Relaxed structures: Hf8Sn

Films of Hf8Sn were cut with (100), (110) or (101) faces. Each has the bulk's composition, and bare surfaces. Indices refer to the conventional cell of the ordered crystal (I4/mmm). On the cubic axes of the simpler crystal in which Sn and Hf aren't told apart, (100) is of the type {110}, (110) is of the type {100} and (101) is of the type {311}. The in-plane lattice was held at the bulk's, and all atoms relaxed.

The (100) surface of Hf8Sn (I4/mmm), 9.5 Å film, relaxed in r2SCAN:
18
Lattice="9.5868 0 0 0 4.3309 0 0 0 20.9107" pbc="T T F"
Hf 0 0 6.647
Hf 3.267 0 6.578
Hf 6.32 0 6.578
Hf 1.629 2.165 8.117
Sn 4.793 2.165 8.06
Hf 7.958 2.165 8.117
Hf 0 0 9.638
Hf 3.208 0 9.655
Hf 6.379 0 9.655
Hf 1.586 2.165 11.255
Hf 4.793 2.165 11.273
Hf 8.001 2.165 11.255
Hf 3.164 0 12.794
Hf 6.422 0 12.794
Sn 0 0 12.851
Hf 1.527 2.165 14.333
Hf 4.793 2.165 14.263
Hf 8.06 2.165 14.333

The (110) surface of Hf8Sn (I4/mmm), 13.4 Å film, relaxed in r2SCAN:
18
Lattice="4.3309 0 0 -2.1655 6.7789 0 0 0 24.1874" pbc="T T F"
Hf 0 0 6.574
Hf 2.165 2.26 6.593
Hf 0 4.519 6.593
Sn 2.165 0 8.716
Hf 0 2.271 8.676
Hf 2.165 4.508 8.676
Hf 0 0 10.999
Hf 2.165 2.285 10.962
Hf 0 4.493 10.962
Hf 2.165 0 13.189
Hf 0 2.285 13.226
Hf 2.165 4.493 13.226
Sn 0 0 15.471
Hf 2.165 2.271 15.512
Hf 0 4.508 15.512
Hf 2.165 0 17.613
Hf 0 2.26 17.595
Hf 2.165 4.519 17.595

The (110) surface of Hf8Sn (I4/mmm), 13.4 Å film, relaxed in PBEsol:
18
Lattice="4.2881 0 0 -2.1441 6.6948 0 0 0 24.1874" pbc="T T F"
Hf 0 0 6.621
Hf 2.144 2.236 6.64
Hf 0 4.458 6.64
Hf 0 2.228 8.711
Hf 2.144 4.466 8.711
Sn 2.144 0 8.75
Hf 0 0 11.002
Hf 2.144 2.251 10.968
Hf 0 4.444 10.968
Hf 2.144 0 13.185
Hf 0 2.251 13.219
Hf 2.144 4.444 13.219
Sn 0 0 15.437
Hf 2.144 2.228 15.476
Hf 0 4.466 15.476
Hf 0 2.236 17.547
Hf 2.144 4.458 17.547
Hf 2.144 0 17.567

The (101) surface of Hf8Sn (I4/mmm), 7.8 Å film, relaxed in r2SCAN:
18
Lattice="7.1163 0.0016 0 -0.6605 7.0856 0 0 0 19.5149" pbc="T T F"
Hf 0.673 1.472 6.712
Hf 2.829 3.907 6.666
Hf 5.053 6.281 6.712
Sn 0.718 5.83 7.702
Hf 3.471 1.184 7.799
Hf 5.6 3.521 7.799
Hf 1.309 3.066 9.097
Hf 3.525 5.499 9.097
Hf 6.311 0.735 9.152
Hf 2.002 0.402 10.418
Hf 4.117 2.734 10.363
Hf 6.242 5.056 10.418
Hf -0.16 2.284 11.716
Hf 4.167 7.034 11.716
Sn 1.933 4.723 11.813
Hf 2.639 1.996 12.803
Hf 4.714 4.274 12.803
Hf -0.178 6.646 12.849

The (101) surface of Hf8Sn (I4/mmm), 7.8 Å film, relaxed in PBEsol:
18
Lattice="7.0297 0 0 -0.654 6.9992 0 0 0 19.5149" pbc="T T F"
Hf 0.646 1.487 6.729
Hf 2.785 3.867 6.708
Hf 4.955 6.218 6.729
Sn 0.694 5.771 7.695
Hf 3.407 1.157 7.819
Hf 5.541 3.5 7.819
Hf 1.282 3.047 9.106
Hf 3.462 5.439 9.106
Hf 6.24 0.719 9.15
Hf 1.988 0.378 10.409
Hf 4.06 2.705 10.365
Hf 6.184 4.985 10.409
Hf -0.136 2.267 11.696
Hf 4.105 6.924 11.696
Sn 1.922 4.653 11.82
Hf 2.624 1.937 12.786
Hf 4.691 4.206 12.786
Hf -0.169 6.557 12.807
